MoCrPt6 (P4/mmm)

This crystal was derived from VCrPt6 (P4/mmm) by replacing V by Mo.

PBEsol: plane-wave DFT (VASP), gave the structure
SevenNet-l3i5: machine-learned potential, relaxed for itself
r2SCAN: meta-GGA DFT (VASP), relaxed for itself

Computing times, on virtual CPUs of a shared Intel Xeon server
Method | k-points | One run
PBEsol (VASP) | 9×9×5 | not given
r2SCAN (VASP) | 9×9×5 | not given
SevenNet-l3i5 | n/a | under 1 s on 1 CPU
PBEsol+DMFT (w2dynamics) | 10×10×6 | 15 min on 8 CPUs
One run is the wall time to compute the 8-atom cell from scratch, at fixed geometry with those k-points, plus any analysis of its bands, orbitals and charges, which differs between methods. DMFT's k-points and times are for primitive cells, which can have fewer atoms, and one run covers its bands and all the iterations of its loop.

The anisotropy is the energy with the spins across an axis, as a mean over such directions, less that with them along it. Here that axis is the crystal's main axis of symmetry. It is the spin-orbit part alone, with no dipolar or shape energy, for a perfectly ordered crystal at 0 K, from the magnetic force theorem on a finer k-mesh than the one listed (in the first method, 17×17×8). In tests on 17 metals, PBEsol gave the measured sign for 16, but came within a factor of two for only 10. Bulk MoCrPt6 was computed with parallel spins. At its relaxed geometry under PBEsol, one antiparallel start ends within 15 meV per magnetic atom, so the true order is left open.

The crystal is tetragonal (P4/mmm). Its primitive cell in POSCAR format:
MoCrPt6
1.0
3.8943 0 0
0 3.8943 0
0 0 7.7978
Mo Cr Pt
1 1 6
Direct
0 0 0
0 0 0.5
0.5 0.5 0
0.5 0.5 0.5
0 0.5 0.2477
0 0.5 0.7523
0.5 0 0.2477
0.5 0 0.7523

Property | Method and value
Formation energy (eV/atom) | PBEsol gives −0.232, SevenNet-l3i5 gives −0.245, r2SCAN gives −0.306
Spin moment per atom (μB) | PBEsol gives 0.53, r2SCAN gives 0.58
Volume per atom (Å³) | PBEsol gives 14.78, SevenNet-l3i5 gives 15.41, r2SCAN gives 15.15
Magnetocrystalline anisotropy (positive for an easy axis), in meV/atom | PBEsol gives 0.080

It has no band gap in PBEsol, and the states at the Fermi level are mainly Pt d and Cr d. In GPAW, PBEsol gives a magnetocrystalline anisotropy (positive for an easy axis) of 0.059 meV/atom. Dynamical mean-field theory (PBEsol+DMFT in w2dynamics; U = 4.5 eV and J = 0.7 eV on Cr d; U = 3.2 eV and J = 0.53 eV on Mo d) describes the paramagnet at 600 K. Such results depend on U and J. The paramagnet is a metal whose carriers scatter off the localised d electrons of Cr, so no mass enhancement is given. It has unscreened d moments of up to 3.9 μB.

At 0 K, SevenNet-l3i5 finds no imaginary vibration in a supercell of 32 atoms.